Sc4BS3 (Cmmm)

The starting structure is a calculated one from the Alexandria database (agm006082450).

How was it computed?
We optimised the atoms and lattice with plane-wave r2SCAN in our DFT code, keeping the symmetry. For comparison we relaxed it with the hybrid HSE06 (our DFT code) and PBEsol (our DFT code).

Computing times, on virtual CPUs of a shared AMD EPYC server
Method | k-points | One run
r2SCAN (our DFT code) | 7×7×11 | 60 s on 1 CPU
PBEsol (our DFT code) | 7×7×11 | 48 s on 1 CPU
TM (VASP) | 7×7×11 | not given
r2SCAN+rVV10 (our DFT code) | 7×7×11 | 72 s on 1 CPU
HSE06 (our DFT code) | 6×6×9 | 37 s on 6 CPUs
One run is the wall time to compute the 8-atom cell from scratch, at fixed geometry with those k-points, plus any analysis of its bands, orbitals and charges, which differs between methods.

The formation energy's elemental references include the S8 molecule. The resistivity is only the part that phonons cause in a perfect, ordered crystal, by the Boltzmann equation with harmonic phonons and no thermal expansion. In tests, half of 74 compounds measured 1.1 to 2 times r2SCAN's value, or 1.2 to 2.1 times PBEsol's, in part from their defects. A quarter measured more, carbides often several times as much, and a few about a third less than was computed. The mean over directions is the inverse of the mean conductivity, and is near a polycrystal's value. HSE06 tends to make a metal's bands too wide and its moments too large, so a GGA is often nearer to measurement.

What does the calculation predict?
Formation energy (eV/atom): r2SCAN gives −1.819, HSE06 gives −1.757, PBEsol gives −1.671
Volume per atom (Å³): r2SCAN gives 17.18, HSE06 gives 17.04, PBEsol gives 16.52
Resistivity from phonons at 300 K (mean over directions), in μΩ cm: r2SCAN gives 19.6, PBEsol gives 18.9
Bulk modulus (GPa): HSE06 gives 105, PBEsol gives 107

It has no band gap in r2SCAN, and the states at the Fermi level are mainly Sc d. It has none in HSE06 either.

What is known of its stability?
At 0 K, r2SCAN finds no imaginary vibration in a supercell of 128 atoms.

Where are the atoms?
Orthorhombic, Cmmm (No. 65), with a = 7.362 Å, b = 10.314 Å, c = 3.619 Å
B 2c (0, 1/2, 1/2)
S 2d (0, 0, 1/2), 4e (1/4, 1/4, 0)
Sc 4g (0.276, 0, 0), 4j (0, 0.2684, 1/2)